Computed properties of IrCuGa2 (P4/mmm)

This crystal was built from IrCuAl2 (P4/mmm; itself made from AlCu by substitution) by replacing Al by Ga.

The DFT code relaxed the cell in r2SCAN, with the DFT code's soft PAW datasets, plane waves to 500 eV, Gaussian smearing of 0.1 eV. A copy was also relaxed with PBEsol.

Computing times, on virtual CPUs of a shared Intel Xeon (Granite Rapids) server
Method | k-points | One run
r2SCAN | 12×12×6 | 74 s on 1 CPU
PBEsol | 12×12×6 | 52 s on 1 CPU
r2SCAN+SOC | 12×12×6 | 3.4 min on 2 CPUs
One run is the wall time to compute the 4-atom cell from scratch, at fixed geometry with those k-points, plus any analysis of its bands, orbitals and charges, which differs between methods.

A machine-learned potential finds that this structure, once disturbed, distorts and gains at least 28 meV per atom. The plasma energy is the unscreened one, from the bands' slopes on the Fermi surface, which was sampled on a fine grid of its own, and not on the k-mesh. It is not the plasmon's energy, which is shifted by transitions between bands. Among metals that have been measured, Drude fits to optical data mostly come within 10% of such values for simple and noble metals. They are up to about 40% lower for transition metals and their compounds, and lower still for strongly correlated ones. The mean over directions is a root mean square. Spin-orbit coupling can matter with Ir: in tests on metals with 5d elements, it lowered the plasma energy by 5% typically and 17% at most. The product ρλ of resistivity and mean free path follows from the Fermi surface alone, which was sampled on a fine grid of its own, and not on the k-mesh. It assumes one mean free path λ for all electrons, and gives neither ρ nor λ by itself. The smaller it is, the less resistivity a thin film's or wire's surfaces add. As a guide to real films it is rough: among metals that have been measured, fits to resistivity against thickness match it for some, and are larger for most, at times tenfold. The mean over directions is a harmonic one, and can be far from the value in any one direction: here the values in the basal plane and along c differ by a factor of up to 2.2. Spin-orbit coupling can matter with Ir: in tests on W and Pt, it raised ρλ by 10 to 25%.

Formation energy (eV/atom): r2SCAN gives −0.206, PBEsol gives −0.211
Volume per atom (Å³): r2SCAN gives 13.54, PBEsol gives 13.45
Drude plasma energy (mean over directions), in eV: r2SCAN gives 4.81, PBEsol gives 4.81
Resistivity times mean free path, ρλ (mean over directions), in 10⁻¹⁶ Ω m²: r2SCAN gives 14.5, PBEsol gives 13.8

It has no band gap in r2SCAN, and the states at the Fermi level are mainly Ir d and Ga p.

At 0 K, PBEsol finds no imaginary vibration at the zone centre, though the machine-learned potential PET-OMAD-S finds it unstable against strain.

data_IrCuGa2
_symmetry_space_group_name_H-M 'P4/mmm'
_symmetry_Int_Tables_number 123
_cell_length_a 3.064
_cell_length_b 3.064
_cell_length_c 5.771
_cell_angle_alpha 90
_cell_angle_beta 90
_cell_angle_gamma 90
loop_
_atom_site_label
_atom_site_fract_x
_atom_site_fract_y
_atom_site_fract_z
Ga1 0 0 0.2407
Cu1 0.5 0.5 0
Ir1 0.5 0.5 0.5